Relaxed structures: Na4B2O5

Biaxial strain was applied to Na4B2O5 in the (100) plane. Positive strain is tensile. The atoms and the rest of the lattice relaxed, so that the only stress is the imposed one.

Na4B2O5 (C2/c), relaxed in PBE (VASP):
{"group": "C2/c", "cell": {"a": 10.695, "b": 8.069, "c": 6.41, "beta": 110.03}, "sites": [["B", "8f", 0.0911, 0.163, 0.6662], ["Na", "8f", 0.1347, 0.4625, 0.9305], ["Na", "8f", 0.1414, 0.1736, 0.2746], ["O", "4e", 0, 0.075, 0.75], ["O", "8f", 0.0453, 0.3016, 0.5392], ["O", "8f", 0.2162, 0.098, 0.714]]}

Na4B2O5 (C2/c), -1% biaxial strain in the (100) plane, relaxed in PBE (VASP):
{"group": "C2/c", "cell": {"a": 10.764, "b": 7.988, "c": 6.346, "beta": 109.88}, "sites": [["B", "8f", 0.0908, 0.1633, 0.6665], ["Na", "8f", 0.1348, 0.4623, 0.927], ["Na", "8f", 0.1406, 0.1739, 0.273], ["O", "4e", 0, 0.0736, 0.75], ["O", "8f", 0.0448, 0.3029, 0.5382], ["O", "8f", 0.2156, 0.0993, 0.7163]]}

Na4B2O5 (C2/c), +1% biaxial strain in the (100) plane, relaxed in PBE (VASP):
{"group": "C2/c", "cell": {"a": 10.622, "b": 8.149, "c": 6.474, "beta": 110.16}, "sites": [["B", "8f", 0.0914, 0.1625, 0.6656], ["Na", "8f", 0.1347, 0.4627, 0.9346], ["Na", "8f", 0.1424, 0.1734, 0.2762], ["O", "4e", 0, 0.0763, 0.75], ["O", "8f", 0.0458, 0.3002, 0.5401], ["O", "8f", 0.2168, 0.0965, 0.7114]]}

Na4B2O5 (C2/c), +2% biaxial strain in the (100) plane, relaxed in PBE (VASP):
{"group": "C2/c", "cell": {"a": 10.549, "b": 8.23, "c": 6.538, "beta": 110.29}, "sites": [["B", "8f", 0.0916, 0.162, 0.6651], ["Na", "8f", 0.1347, 0.4629, 0.9385], ["Na", "8f", 0.1434, 0.1733, 0.2777], ["O", "4e", 0, 0.0776, 0.75], ["O", "8f", 0.0462, 0.2988, 0.5408], ["O", "8f", 0.2174, 0.0951, 0.7089]]}

Na4B2O5 (C2/c), +2% biaxial strain in the (100) plane, other dimensions held, relaxed in PBE (VASP):
{"group": "C2/c", "cell": {"a": 10.72, "b": 8.23, "c": 6.538, "beta": 110.4}, "sites": [["B", "8f", 0.0909, 0.1637, 0.6658], ["Na", "8f", 0.1353, 0.4634, 0.9373], ["Na", "8f", 0.1422, 0.1728, 0.2765], ["O", "4e", 0, 0.0795, 0.75], ["O", "8f", 0.0459, 0.3001, 0.5404], ["O", "8f", 0.2152, 0.0973, 0.711]]}
